Relaxed structures: HfS

Films of HfS with (110) faces were cut to different thicknesses. Each has the bulk's composition, and bare surfaces. The in-plane lattice was held at the bulk's, and all atoms relaxed.

HfS (I41md), relaxed in r2SCAN:
{"group": "I4_1md", "cell": {"a": 3.399, "c": 11.848}, "sites": [["Hf", "4a", 0, 0, 0.75], ["S", "4a", 0, 0, 0.3334]]}

HfS (I41md), relaxed in r2SCAN+D3(BJ):
{"group": "I4_1md", "cell": {"a": 3.383, "c": 11.786}, "sites": [["Hf", "4a", 0, 0, 0.75], ["S", "4a", 0, 0, 0.3334]]}

The (110) surface of HfS (I41md), 3.6 Å film, relaxed in r2SCAN:
6
Lattice="6.393 0.0011 0 -1.8077 4.4537 0 0 0 15.384" pbc="T T F"
S 0.456 4.027 6.343
Hf 2.32 2.136 6.765
Hf -0.872 2.24 7.692
S 3.722 4.105 7.692
Hf 3.153 0.085 8.619
S 1.326 1.884 9.041

The (110) surface of HfS (I41md), 3.6 Å film, relaxed in PBEsol:
6
Lattice="6.3326 0.0007 0 -1.7909 4.4123 0 0 0 15.384" pbc="T T F"
S 0.442 4.002 6.353
Hf 2.288 2.126 6.77
Hf -0.851 2.224 7.692
S 3.692 4.068 7.692
Hf 3.123 0.07 8.614
S 1.316 1.851 9.031

The (110) surface of HfS (I41md), 3.6 Å film, relaxed in r2SCAN+D3(BJ):
6
Lattice="6.3603 -0.0003 0 -1.7995 4.4334 0 0 0 15.384" pbc="T T F"
S 0.454 4.007 6.337
Hf 2.306 2.124 6.76
Hf -0.867 2.23 7.692
S 3.704 4.085 7.692
Hf 3.134 0.084 8.624
S 1.319 1.876 9.047

The (110) surface of HfS (I41md), 8.3 Å film, relaxed in r2SCAN:
14
Lattice="6.393 0.0011 0 -1.8077 4.4537 0 0 0 20.1519" pbc="T T F"
S 0.557 3.961 6.336
Hf 2.392 2.065 6.666
S 3.676 4.122 7.615
Hf 5.454 2.282 7.711
Hf 1.386 4.438 8.838
S 1.357 1.84 8.895
S 4.552 1.848 10.076
Hf 4.536 4.435 10.076
Hf 2.279 2.238 11.314
S 0.448 4.08 11.257
Hf 5.502 2.164 12.441
S 3.702 4.06 12.537
Hf 3.155 0.186 13.486
S 1.353 2.001 13.816

The (110) surface of HfS (I41md), 8.3 Å film, relaxed in PBEsol:
14
Lattice="6.3326 0.0007 0 -1.7909 4.4123 0 0 0 20.1519" pbc="T T F"
S 0.535 3.942 6.393
Hf 2.345 2.067 6.698
S 3.652 4.078 7.616
Hf 5.414 2.247 7.74
Hf 1.382 4.399 8.845
S 1.343 1.825 8.913
S 4.509 1.83 10.076
Hf 4.493 4.393 10.076
S 0.444 4.039 11.239
Hf 2.266 2.221 11.307
Hf 5.449 2.162 12.412
S 3.67 4.033 12.536
Hf 3.122 0.152 13.454
S 1.341 1.958 13.759

The (110) surface of HfS (I41md), 8.3 Å film, relaxed in r2SCAN+D3(BJ):
14
Lattice="6.3603 -0.0003 0 -1.7995 4.4334 0 0 0 20.1519" pbc="T T F"
S 0.55 3.944 6.339
Hf 2.377 2.056 6.667
S 3.658 4.103 7.618
Hf 5.426 2.269 7.715
Hf 1.379 4.417 8.84
S 1.35 1.832 8.898
S 4.528 1.838 10.076
Hf 4.514 4.414 10.076
Hf 2.268 2.227 11.312
S 0.445 4.061 11.254
Hf 5.473 2.155 12.437
S 3.683 4.041 12.534
Hf 3.138 0.182 13.485
S 1.343 1.988 13.813

The (110) surface of HfS (I41md), 13.1 Å film, relaxed in r2SCAN:
22
Lattice="6.393 0.0011 0 -1.8077 4.4537 0 0 0 24.9198" pbc="T T F"
S 0.566 3.964 6.314
Hf 2.389 2.064 6.638
S 3.679 4.122 7.592
Hf -0.923 2.287 7.688
Hf 1.396 4.434 8.826
S 1.367 1.846 8.878
Hf 4.554 4.454 10.03
S 4.556 1.857 10.054
Hf 2.283 2.213 11.27
S 0.46 4.075 11.258
Hf 5.476 2.223 12.46
S 3.665 4.081 12.46
Hf 3.18 0.004 13.649
S 1.362 1.853 13.661
S 4.562 1.844 14.866
Hf 4.562 4.434 14.889
S 0.459 4.083 16.041
Hf 2.284 2.248 16.094
Hf -0.876 2.171 17.231
S 3.704 4.062 17.328
Hf 3.152 0.185 18.282
S 1.361 2.006 18.606

The (110) surface of HfS (I41md), 13.1 Å film, relaxed in PBEsol:
22
Lattice="6.3326 0.0007 0 -1.7909 4.4123 0 0 0 24.9198" pbc="T T F"
S 0.543 3.945 6.392
Hf 2.344 2.065 6.692
S 3.649 4.079 7.62
Hf -0.907 2.254 7.737
S 1.351 1.834 8.919
Hf 1.387 4.398 8.858
S 4.514 1.839 10.079
Hf 4.512 4.411 10.05
Hf 2.264 2.195 11.283
S 0.456 4.038 11.267
Hf 5.427 2.203 12.46
S 3.635 4.045 12.46
Hf 3.154 0.004 13.636
S 1.351 1.835 13.652
S 4.519 1.828 14.841
Hf 4.519 4.394 14.87
S 0.456 4.039 16.001
Hf 2.269 2.225 16.062
Hf -0.87 2.164 17.183
S 3.669 4.03 17.3
Hf 3.12 0.153 18.227
S 1.349 1.962 18.528

The (110) surface of HfS (I41md), 13.1 Å film, relaxed in r2SCAN+D3(BJ):
22
Lattice="6.3603 -0.0003 0 -1.7995 4.4334 0 0 0 24.9198" pbc="T T F"
S 0.56 3.947 6.326
Hf 2.378 2.056 6.65
S 3.659 4.103 7.607
Hf -0.92 2.275 7.701
Hf 1.388 4.413 8.839
S 1.36 1.837 8.891
Hf 4.531 4.432 10.041
S 4.533 1.847 10.063
Hf 2.271 2.203 11.275
S 0.457 4.055 11.262
Hf 5.447 2.211 12.46
S 3.645 4.061 12.46
Hf 3.164 0.003 13.645
S 1.355 1.844 13.658
S 4.538 1.835 14.857
Hf 4.538 4.413 14.879
S 0.456 4.064 16.029
Hf 2.271 2.236 16.08
Hf -0.874 2.161 17.219
S 3.684 4.042 17.313
Hf 3.138 0.183 18.269
S 1.353 1.993 18.594

The (110) surface of HfS (I41md), 17.9 Å film, relaxed in r2SCAN:
30
Lattice="6.393 0.0011 0 -1.8077 4.4537 0 0 0 29.6877" pbc="T T F"
S 0.571 3.966 6.295
Hf 2.396 2.066 6.62
S 3.682 4.124 7.575
Hf -0.921 2.289 7.669
Hf 1.4 4.434 8.808
S 1.371 1.846 8.86
Hf 6.367 0.001 10.013
S 4.56 1.859 10.034
S 0.466 4.074 11.241
Hf 2.286 2.214 11.251
Hf 5.48 2.222 12.439
S 3.664 4.081 12.436
S 1.366 1.85 13.645
Hf 1.379 4.451 13.641
S 4.563 1.852 14.844
Hf 4.572 4.45 14.844
Hf 2.284 2.223 16.047
S 0.461 4.079 16.042
Hf 5.478 2.226 17.248
S 3.664 4.081 17.251
Hf 3.182 0.005 18.437
S 1.366 1.857 18.447
S 4.565 1.845 19.653
Hf 4.567 4.437 19.674
S 0.462 4.085 20.828
Hf 2.287 2.249 20.88
Hf -0.873 2.171 22.019
S 3.707 4.063 22.112
Hf 3.158 0.188 23.068
S 1.366 2.008 23.393

The (110) surface of HfS (I41md), 17.9 Å film, relaxed in PBEsol:
30
Lattice="6.3326 0.0007 0 -1.7909 4.4123 0 0 0 29.6877" pbc="T T F"
S 0.546 3.947 6.395
Hf 2.346 2.066 6.696
S 3.652 4.081 7.621
Hf -0.904 2.256 7.74
S 1.353 1.835 8.921
Hf 1.39 4.399 8.86
S 4.516 1.84 10.081
Hf 4.516 4.412 10.054
Hf 2.266 2.196 11.285
S 0.461 4.039 11.273
Hf 5.431 2.201 12.461
S 3.632 4.044 12.458
S 1.355 1.834 13.657
Hf 1.369 4.411 13.651
S 4.523 1.836 14.844
Hf 4.532 4.409 14.844
Hf 2.265 2.203 16.036
S 0.459 4.042 16.031
Hf 5.429 2.207 17.227
S 3.633 4.044 17.23
Hf 3.156 0.004 18.403
S 1.355 1.838 18.415
S 4.521 1.828 19.607
Hf 4.523 4.396 19.634
Hf 2.271 2.226 20.827
S 0.459 4.039 20.766
Hf -0.867 2.164 21.948
S 3.672 4.031 22.067
Hf 3.122 0.154 22.992
S 1.351 1.962 23.293

The (110) surface of HfS (I41md), 17.9 Å film, relaxed in r2SCAN+D3(BJ):
30
Lattice="6.3603 -0.0003 0 -1.7995 4.4334 0 0 0 29.6877" pbc="T T F"
S 0.564 3.949 6.318
Hf 2.383 2.057 6.64
S 3.663 4.104 7.6
Hf -0.916 2.276 7.691
Hf 1.391 4.414 8.83
S 1.364 1.838 8.881
Hf 6.335 0 10.033
S 4.536 1.849 10.053
Hf 2.274 2.204 11.265
S 0.463 4.056 11.255
Hf 5.452 2.21 12.449
S 3.645 4.061 12.446
Hf 1.372 4.43 13.646
S 1.359 1.841 13.65
S 4.54 1.843 14.844
Hf 4.548 4.428 14.844
Hf 2.272 2.212 16.042
S 0.458 4.06 16.037
Hf 5.45 2.215 17.239
S 3.645 4.061 17.242
Hf 3.167 0.004 18.423
S 1.359 1.848 18.433
S 4.541 1.836 19.635
Hf 4.543 4.416 19.655
S 0.459 4.066 20.807
Hf 2.274 2.238 20.857
Hf -0.87 2.162 21.997
S 3.687 4.043 22.088
Hf 3.142 0.185 23.048
S 1.357 1.995 23.37
